Relaxed structures: In2Ga2P2AsSb

In In2Ga2P2AsSb, every P atom was replaced by N or Bi. Each began in the structure of In2Ga2P2AsSb, and the atoms and the lattice relaxed within its symmetry.

In2Ga2P2AsSb (C2), relaxed in r2SCAN (VASP):
{"group": "C2", "cell": {"a": 8.3, "b": 11.823, "c": 5.879, "beta": 134.82}, "sites": [["As", "2a", 0, 0.5094, 0], ["Ga", "4c", 0.2259, 0.1214, 0.965], ["In", "4c", 0.2387, 0.3795, 0.5115], ["P", "2a", 0, 0.0098, 0], ["P", "2b", 0, 0.2386, 0.5], ["Sb", "2b", 0, 0.7404, 0.5]]}

In2Ga2P2AsSb (C2), relaxed in PBEsol (VASP):
{"group": "C2", "cell": {"a": 8.273, "b": 11.769, "c": 5.86, "beta": 134.81}, "sites": [["As", "2a", 0, 0.5095, 0], ["Ga", "4c", 0.2254, 0.1213, 0.9645], ["In", "4c", 0.2386, 0.3795, 0.512], ["P", "2a", 0, 0.0097, 0], ["P", "2b", 0, 0.2388, 0.5], ["Sb", "2b", 0, 0.7404, 0.5]]}

In2Ga2N2AsSb (C2), relaxed in PBEsol (VASP):
{"group": "C2", "cell": {"a": 7.656, "b": 10.554, "c": 5.304, "beta": 133.4}, "sites": [["As", "2a", 0, 0.511, 0], ["Ga", "4c", 0.1641, 0.1219, 0.9065], ["In", "4c", 0.2402, 0.3799, 0.5743], ["N", "2a", 0, 0.0155, 0], ["N", "2b", 0, 0.2316, 0.5], ["Sb", "2b", 0, 0.7384, 0.5]]}

In2Ga2Bi2AsSb (C2), relaxed in PBEsol (VASP):
{"group": "C2", "cell": {"a": 8.896, "b": 12.63, "c": 6.299, "beta": 134.87}, "sites": [["As", "2a", 0, 0.5088, 0], ["Bi", "2a", 0, 0.0083, 0], ["Bi", "2b", 0, 0.241, 0.5], ["Ga", "4c", 0.2271, 0.6208, 0.9902], ["In", "4c", 0.2381, 0.3796, 0.467], ["Sb", "2b", 0, 0.7409, 0.5]]}
